Trigonal ScAlBr6 from first principles

ScAlBr6 was derived from ScAlCl6 (R-3; itself made from ScF3 by substitution) by replacing Cl by Br.

Method
PBE: plane-wave DFT (VASP), gave the structure
HSE06: hybrid DFT (Quantum ESPRESSO), at the PBE geometry
PET-OMat-S: machine-learned potential, relaxed for itself
MS2: meta-GGA DFT (GPAW), at the PBE geometry

Computing times, on virtual CPUs of a shared server
Method | k-points | One run
PBE (VASP) | 5×5×5 | not given
MS2 (GPAW) | 5×5×5 | 6 min on 4 CPUs
HSE06 (Quantum ESPRESSO) | 3×3×3 | not given
PET-OMat-S | n/a | 2.6 s on 1 CPU
One run is the wall time to compute the 8-atom cell from scratch, at fixed geometry with those k-points, plus any analysis of its bands, orbitals and charges, which differs between methods.

The HSE06 k-mesh misses a band edge, which was reached by a step of 0.22 eV along the PBE bands. The formation energy's elemental references include the Br2 molecule.

Properties
Band gap (eV): PBE gives 2.06, HSE06 gives 3.15, MS2 gives 2.54
Formation energy (eV/atom): PBE gives −1.386, PET-OMat-S gives −1.443
Volume per atom (Å³): PBE gives 28.11, PET-OMat-S gives 28.19
Bulk modulus (GPa): PET-OMat-S gives 24
Harmonic-mean electron mass (m_e): PBE gives 1.107
Harmonic-mean hole mass (m_e): PBE gives 0.62

In PBE the gap is indirect; the valence edge is mainly Br p; the conduction edge is mainly Sc d.

Stability
At 0 K, PET-OMat-S finds no imaginary vibration in a supercell of 64 atoms.

Structure
The crystal is trigonal (R-3). Its primitive cell in POSCAR format:
ScAlBr6
1.0
3.3124 -1.9124 -5.9163
-3.3124 -1.9124 -5.9163
0 3.8248 -5.9163
Al Br Sc
1 6 1
Direct
0.5 0.5 0.5
0.7398 0.4062 0.11
0.11 0.7398 0.4062
0.4062 0.11 0.7398
0.2602 0.5938 0.89
0.89 0.2602 0.5938
0.5938 0.89 0.2602
0 0 0

Sc has 6 Br at 2.68 Å; Al has 6 Br at 2.54 Å.